Monoclinic Ti2VGeSi5 from first principles

Ti2VGeSi5 was modelled from Ti2MoGeSi5 (C2; itself made from Ti2MoSi6 by substitution) by replacing Mo by V.

How was it computed?
Structure relaxed by r2SCAN in a DFT program. Relaxed separately: the hybrid HSE06 and PBEsol.

Computing times, on virtual CPUs of a shared AMD EPYC server
Method | k-points | One run
r2SCAN | 8×8×5 | 82 s on 1 CPU
PBEsol | 8×8×5 | 58 s on 1 CPU
r2SCAN+SOC | 8×8×5 | 1.8 min on 2 CPUs
HSE06 | 8×8×5 | 93 s on 4 CPUs
One run is the wall time to compute the 9-atom cell from scratch, at fixed geometry with those k-points, plus any analysis of its bands, orbitals and charges, which differs between methods.

The resistivity is only the part that phonons cause in a perfect, ordered crystal, by the Boltzmann equation with harmonic phonons and no thermal expansion. In tests, half of 74 compounds measured 1.1 to 2 times r2SCAN's value, or 1.2 to 2.1 times PBEsol's, in part from their defects. A quarter measured more, carbides often several times as much, and a few about a third less than was computed. The mean over directions is the inverse of the mean conductivity, and is near a polycrystal's value. HSE06 tends to make a metal's bands too wide and its moments too large, so a GGA is often nearer to measurement.

Where are the atoms?
The crystal is monoclinic (C2). Its primitive cell in POSCAR format:
Ti2VGeSi5
1.0
2.3355 -4.0758 0.0012
2.3355 4.0758 0.0012
0.0032 0 6.5058
Si Ti Ge V
5 2 1 1
Direct
0.1629 0.8371 0
0.17 0.3226 0.6661
0.6774 0.83 0.3339
0.8377 0.6802 0.671
0.3198 0.1623 0.329
0.4984 0.9985 0.6639
0.0015 0.5016 0.3361
0.833 0.167 0
0.4993 0.5007 0

What is known of its stability?
At 0 K, r2SCAN finds no imaginary vibration in a supercell of 162 atoms.

What does the calculation predict?
Formation energy (eV/atom): r2SCAN gives −0.451, HSE06 gives −0.506, PBEsol gives −0.592
Volume per atom (Å³): r2SCAN gives 13.76, HSE06 gives 13.64, PBEsol gives 13.61
Resistivity from phonons at 300 K (mean over directions), in μΩ cm: r2SCAN gives 14.8, PBEsol gives 14.3
Bulk modulus (GPa): PBEsol gives 159

It has no band gap in r2SCAN, and the states at the Fermi level are mainly Ti d and V d. It has none in HSE06 either.